Computed properties of CuPdAg4 (Pmmm)

This crystal was derived from PtPdAg4 (Pmmm) by replacing Pt by Cu.

Method
The geometry is from r2SCAN (500 eV cutoff) under symmetry constraints. Values from the hybrid HSE06, PBEsol and the machine-learned potential SevenNet-0 follow a separate relaxation.

Computing times, on virtual CPUs of a shared AMD EPYC server
Method | k-points | One run
r2SCAN | 13×9×5 | 55 s on 1 CPU
PBEsol | 13×9×5 | 35 s on 1 CPU
r2SCAN (second run) | 13×9×5 | 40 s on 1 CPU
HSE06 | 11×7×4 | 44 s on 4 CPUs
SevenNet-0 | n/a | under 1 s on 1 CPU
One run is the wall time to compute the 6-atom cell from scratch, at fixed geometry with those k-points, plus any analysis of its bands, orbitals and charges, which differs between methods.

HSE06 tends to make a metal's bands too wide and its moments too large, so a GGA is often nearer to measurement. The density of states is a broadened average over interpolated bands, and can be 20% or more from the value at the Fermi level itself.

Structure
The crystal is orthorhombic (Pmmm). Its primitive cell in POSCAR format:
CuPdAg4
1.0
2.8512 0 0
0 3.9007 0
0 0 8.5815
Pd Ag Cu
1 4 1
Direct
0 0 0
0 0 0.3411
0 0 0.6589
0.5 0.5 0.1684
0.5 0.5 0.8316
0.5 0.5 0.5

Properties
Property | r2SCAN | HSE06 | PBEsol | SevenNet-0
Formation energy (eV/atom) | 0.010 | −0.031 | 0.015 | 0.025
Volume per atom (Å³) | 15.91 | 16.30 | 15.41 | 16.62
Bulk modulus (GPa) | n/a | 104 | 138 | 98
Density of states at E_F (states/eV per atom) | 0.24 | 0.21 | 0.26 | n/a
Shear modulus (GPa) | n/a | 32 | 38 | 19
Debye temperature from elasticity (K) | n/a | 235 | 254 | 183
Highest phonon at Γ (cm⁻¹) | 187 | 177 | 200 | 175

It has no band gap in r2SCAN. It has none in HSE06 either. With 18×12×6 k-points in place of 13×9×5, r2SCAN gives a density of states at E_F of 0.27 states/eV per atom.

Stability
At 0 K, r2SCAN finds no imaginary vibration at the zone centre, though SevenNet-0 finds a vibration that is very soft or unstable.